Crystal record: Pb2Si3Ge5 (Imm2)

This crystal was modelled from Sn2Si3Ge5 (Imm2; itself made from SiGe by substitution) by replacing Sn by Pb.

Method
Structure relaxed by r2SCAN in the program VASP. Relaxed separately: PBEsol (VASP), the machine-learned potential PET-OMAD-S and LAK (VASP).

Computing times, on virtual CPUs of a shared server
Method | k-points | One run
r2SCAN (VASP) | 8×8×8 | not given
r2SCAN (GPAW) | 8×8×8 | 21 min on 8 CPUs
PBEsol (VASP) | 8×8×8 | not given
LAK (VASP) | 8×8×8 | not given
PET-OMAD-S | n/a | under 1 s on 1 CPU
One run is the wall time to compute the 10-atom cell from scratch, at fixed geometry with those k-points, plus any analysis of its bands, orbitals and charges, which differs between methods.

The density of states is a broadened average over interpolated bands, and can be 20% or more from the value at the Fermi level itself.

Structure
The crystal is orthorhombic (Imm2). Its primitive cell in extended XYZ format, in Å:
10
Lattice="0 0 4.1032 0 -5.8827 0 10.2828 2.9413 2.0516" pbc="T T T"
Si 4.128 -2.962 2.052
Si 0 -2.914 2.052
Si 6.154 -0.02 4.103
Ge 4.354 -1.63 4.103
Ge 2.05 -4.179 2.052
Ge 0 -1.601 0
Ge 8.233 -1.237 4.103
Ge 5.929 1.312 2.052
Pb 2.171 -0.002 4.103
Pb 8.111 -2.944 2.052

Stability
At 0 K, PET-OMAD-S finds no imaginary vibration in a supercell of 80 atoms. In r2SCAN it is unstable against its elements.

Properties
Formation energy (eV/atom): r2SCAN gives 0.156, PBEsol gives 0.170, PET-OMAD-S gives 0.162, LAK gives 0.186
Volume per atom (Å³): r2SCAN gives 24.82, PBEsol gives 24.70, PET-OMAD-S gives 24.78, LAK gives 26.22
Bulk modulus (GPa): PET-OMAD-S gives 57
Density of states within 0.4 eV of E_F (states/eV per atom): r2SCAN gives 0.06, PBEsol gives 0.11, LAK gives 0.06

It has no band gap in r2SCAN.